Relaxed structures: Ni5Sn

In Ni5Sn, one Ni atom in 20 (next to 9 Ni and 3 Sn) was replaced by Co or Zn. All runs used one cell of 24 atoms, in which the atoms and the lattice relaxed.

Ni5Sn (R32), spin-polarized, relaxed in PBEsol:
{"group": "R32", "cell": {"a": 4.412, "c": 12.554}, "sites": [["Ni", "6c", 0, 0, 0.1676], ["Ni", "9d", 0, 0.6769, 0], ["Sn", "3b", 0, 0, 0.5]]}

Co substituting for Ni (next to 9 Ni and 3 Sn) in Ni5Sn (R32), 1 in 20, spin-polarized, relaxed in PBEsol:
{"group": "R3", "cell": {"a": 8.836, "c": 12.539}, "sites": [["Co", "3a", 0, 0, 0.1683], ["Ni", "3a", 0, 0, 0.8323], ["Ni", "9b", 0.0011, 0.5005, 0.1676], ["Ni", "9b", 0.0018, 0.5011, 0.8321], ["Ni", "9b", 0.0046, 0.171, 0.3323], ["Ni", "9b", 0.0053, 0.6718, 0.3333], ["Ni", "9b", 0.1615, 0.001, 0.0014], ["Ni", "9b", 0.1667, 0.4944, 0.333], ["Sn", "3a", 0, 0, 0.4998], ["Sn", "9b", 0.0029, 0.5015, 0.5002]]}

Zn substituting for Ni (next to 9 Ni and 3 Sn) in Ni5Sn (R32), 1 in 20, spin-polarized, relaxed in PBEsol:
{"group": "R3", "cell": {"a": 8.889, "c": 12.506}, "sites": [["Ni", "3a", 0, 0, 0.8332], ["Ni", "9b", 0.0009, 0.662, 0], ["Ni", "9b", 0.0029, 0.1749, 0.333], ["Ni", "9b", 0.0034, 0.5028, 0.1669], ["Ni", "9b", 0.0036, 0.5023, 0.8326], ["Ni", "9b", 0.165, 0.0047, 0.0018], ["Ni", "9b", 0.1689, 0.4955, 0.3317], ["Sn", "3a", 0, 0, 0.4971], ["Sn", "9b", 0.0106, 0.5046, 0.5002], ["Zn", "3a", 0, 0, 0.1711]]}
